Relaxed structures: SrMgZnF6

Biaxial strain was applied to SrMgZnF6 in the (0001) plane. Positive strain is tensile. The atoms and the rest of the lattice relaxed, so that the only stress is the imposed one.

SrMgZnF6 (P312), relaxed in HSE06 (VASP):
{"group": "P312", "cell": {"a": 5.306, "c": 5.211}, "sites": [["F", "6l", 0.0079, 0.3693, 0.2887], ["Mg", "1d", "1/3", "2/3", 0.5], ["Sr", "1a", 0, 0, 0], ["Zn", "1f", "2/3", "1/3", 0.5]]}

SrMgZnF6 (P312), relaxed in r2SCAN (VASP):
{"group": "P312", "cell": {"a": 5.27, "c": 5.195}, "sites": [["F", "6l", 0.0077, 0.3706, 0.2878], ["Mg", "1d", "1/3", "2/3", 0.5], ["Sr", "1a", 0, 0, 0], ["Zn", "1f", "2/3", "1/3", 0.5]]}

SrMgZnF6 (P312), -1% biaxial strain in the (0001) plane, relaxed in HSE06 (VASP):
{"group": "P312", "cell": {"a": 5.253, "c": 5.276}, "sites": [["F", "6l", 0.008, 0.3688, 0.2891], ["Mg", "1d", "1/3", "2/3", 0.5], ["Sr", "1a", 0, 0, 0], ["Zn", "1f", "2/3", "1/3", 0.5]]}

SrMgZnF6 (P312), -1% biaxial strain in the (0001) plane, relaxed in PBEsol (GPAW):
{"group": "P312", "cell": {"a": 5.225, "c": 5.248}, "sites": [["F", "6l", 0.0059, 0.3674, 0.2866], ["Mg", "1d", "1/3", "2/3", 0.5], ["Sr", "1a", 0, 0, 0], ["Zn", "1f", "2/3", "1/3", 0.5]]}

SrMgZnF6 (P312), -1% biaxial strain in the (0001) plane, relaxed in r2SCAN (VASP):
{"group": "P312", "cell": {"a": 5.217, "c": 5.263}, "sites": [["F", "6l", 0.0079, 0.37, 0.2883], ["Mg", "1d", "1/3", "2/3", 0.5], ["Sr", "1a", 0, 0, 0], ["Zn", "1f", "2/3", "1/3", 0.5]]}

SrMgZnF6 (P312), -0.5% biaxial strain in the (0001) plane, relaxed in HSE06 (VASP):
{"group": "P312", "cell": {"a": 5.279, "c": 5.243}, "sites": [["F", "6l", 0.0079, 0.3691, 0.2889], ["Mg", "1d", "1/3", "2/3", 0.5], ["Sr", "1a", 0, 0, 0], ["Zn", "1f", "2/3", "1/3", 0.5]]}

SrMgZnF6 (P312), -0.5% biaxial strain in the (0001) plane, relaxed in PBEsol (GPAW):
{"group": "P312", "cell": {"a": 5.252, "c": 5.215}, "sites": [["F", "6l", 0.0058, 0.3677, 0.2864], ["Mg", "1d", "1/3", "2/3", 0.5], ["Sr", "1a", 0, 0, 0], ["Zn", "1f", "2/3", "1/3", 0.5]]}

SrMgZnF6 (P312), -0.5% biaxial strain in the (0001) plane, relaxed in r2SCAN (VASP):
{"group": "P312", "cell": {"a": 5.244, "c": 5.228}, "sites": [["F", "6l", 0.0078, 0.3703, 0.2881], ["Mg", "1d", "1/3", "2/3", 0.5], ["Sr", "1a", 0, 0, 0], ["Zn", "1f", "2/3", "1/3", 0.5]]}

SrMgZnF6 (P312), +0.5% biaxial strain in the (0001) plane, relaxed in HSE06 (VASP):
{"group": "P312", "cell": {"a": 5.333, "c": 5.178}, "sites": [["F", "6l", 0.0078, 0.3695, 0.2885], ["Mg", "1d", "1/3", "2/3", 0.5], ["Sr", "1a", 0, 0, 0], ["Zn", "1f", "2/3", "1/3", 0.5]]}

SrMgZnF6 (P312), +0.5% biaxial strain in the (0001) plane, relaxed in PBEsol (GPAW):
{"group": "P312", "cell": {"a": 5.305, "c": 5.148}, "sites": [["F", "6l", 0.0057, 0.3682, 0.2861], ["Mg", "1d", "1/3", "2/3", 0.5], ["Sr", "1a", 0, 0, 0], ["Zn", "1f", "2/3", "1/3", 0.5]]}

SrMgZnF6 (P312), +0.5% biaxial strain in the (0001) plane, relaxed in r2SCAN (VASP):
{"group": "P312", "cell": {"a": 5.296, "c": 5.162}, "sites": [["F", "6l", 0.0077, 0.3708, 0.2876], ["Mg", "1d", "1/3", "2/3", 0.5], ["Sr", "1a", 0, 0, 0], ["Zn", "1f", "2/3", "1/3", 0.5]]}

SrMgZnF6 (P312), +1% biaxial strain in the (0001) plane, relaxed in HSE06 (VASP):
{"group": "P312", "cell": {"a": 5.359, "c": 5.146}, "sites": [["F", "6l", 0.0077, 0.3696, 0.2884], ["Mg", "1d", "1/3", "2/3", 0.5], ["Sr", "1a", 0, 0, 0], ["Zn", "1f", "2/3", "1/3", 0.5]]}

SrMgZnF6 (P312), +1% biaxial strain in the (0001) plane, relaxed in PBEsol (GPAW):
{"group": "P312", "cell": {"a": 5.331, "c": 5.114}, "sites": [["F", "6l", 0.0056, 0.3683, 0.2859], ["Mg", "1d", "1/3", "2/3", 0.5], ["Sr", "1a", 0, 0, 0], ["Zn", "1f", "2/3", "1/3", 0.5]]}

SrMgZnF6 (P312), +1% biaxial strain in the (0001) plane, relaxed in r2SCAN (VASP):
{"group": "P312", "cell": {"a": 5.323, "c": 5.129}, "sites": [["F", "6l", 0.0076, 0.371, 0.2874], ["Mg", "1d", "1/3", "2/3", 0.5], ["Sr", "1a", 0, 0, 0], ["Zn", "1f", "2/3", "1/3", 0.5]]}

SrMgZnF6 (P312), +1% biaxial strain in the (0001) plane, other dimensions held, relaxed in HSE06 (VASP):
{"group": "P312", "cell": {"a": 5.359, "c": 5.21}, "sites": [["F", "6l", 0.0076, 0.369, 0.2899], ["Mg", "1d", "1/3", "2/3", 0.5], ["Sr", "1a", 0, 0, 0], ["Zn", "1f", "2/3", "1/3", 0.5]]}

SrMgZnF6 (P312), +1% biaxial strain in the (0001) plane, other dimensions held, relaxed in PBEsol (GPAW):
{"group": "P312", "cell": {"a": 5.331, "c": 5.181}, "sites": [["F", "6l", 0.0055, 0.3676, 0.2875], ["Mg", "1d", "1/3", "2/3", 0.5], ["Sr", "1a", 0, 0, 0], ["Zn", "1f", "2/3", "1/3", 0.5]]}

SrMgZnF6 (P312), +1% biaxial strain in the (0001) plane, other dimensions held, relaxed in r2SCAN (VASP):
{"group": "P312", "cell": {"a": 5.323, "c": 5.195}, "sites": [["F", "6l", 0.0075, 0.3702, 0.2891], ["Mg", "1d", "1/3", "2/3", 0.5], ["Sr", "1a", 0, 0, 0], ["Zn", "1f", "2/3", "1/3", 0.5]]}
